Relaxed structures: WMoSTe3

Biaxial strain was applied to WMoSTe3 in the (001) plane. Positive strain is tensile. Indices refer to the conventional cell of the ordered crystal (Pmc21). The atoms and the rest of the lattice relaxed, so that the only stress is the imposed one.

WMoSTe3 (Pmc21), +1% biaxial strain in the (001) plane, relaxed in rev-vdW-DF2 (VASP):
{"group": "Pmc2_1", "cell": {"a": 3.471, "b": 6.002, "c": 13.901}, "sites": [["Mo", "2a", 0, 0.3386, 0.7556], ["S", "2a", 0, 0.3363, 0.3598], ["Te", "2a", 0, 0.3396, 0.1178], ["Te", "2b", 0.5, 0.16, 0.8864], ["Te", "2b", 0.5, 0.1616, 0.6253], ["W", "2b", 0.5, 0.1825, 0.2551]]}

WMoSTe3 (Pmc21), +2% biaxial strain in the (001) plane, relaxed in rev-vdW-DF2 (VASP):
{"group": "Pmc2_1", "cell": {"a": 3.506, "b": 6.062, "c": 13.829}, "sites": [["Mo", "2a", 0, 0.339, 0.7556], ["S", "2a", 0, 0.3363, 0.3596], ["Te", "2a", 0, 0.3397, 0.1178], ["Te", "2b", 0.5, 0.1596, 0.886], ["Te", "2b", 0.5, 0.1612, 0.6259], ["W", "2b", 0.5, 0.1834, 0.255]]}

WMoSTe3 (Pmc21), +3% biaxial strain in the (001) plane, relaxed in rev-vdW-DF2 (VASP):
{"group": "Pmc2_1", "cell": {"a": 3.54, "b": 6.121, "c": 13.757}, "sites": [["Mo", "2a", 0, 0.3393, 0.7557], ["S", "2a", 0, 0.3365, 0.3595], ["Te", "2a", 0, 0.3399, 0.1178], ["Te", "2b", 0.5, 0.1591, 0.8857], ["Te", "2b", 0.5, 0.1607, 0.6263], ["W", "2b", 0.5, 0.1844, 0.255]]}

WMoSTe3 (Pmc21), +3% biaxial strain in the (001) plane, other dimensions held, relaxed in rev-vdW-DF2 (VASP):
{"group": "Pmc2_1", "cell": {"a": 3.54, "b": 6.121, "c": 13.973}, "sites": [["Mo", "2a", 0, 0.339, 0.7556], ["S", "2a", 0, 0.3366, 0.3577], ["Te", "2a", 0, 0.3398, 0.1197], ["Te", "2b", 0.5, 0.1589, 0.884], ["Te", "2b", 0.5, 0.1604, 0.6281], ["W", "2b", 0.5, 0.1844, 0.2549]]}
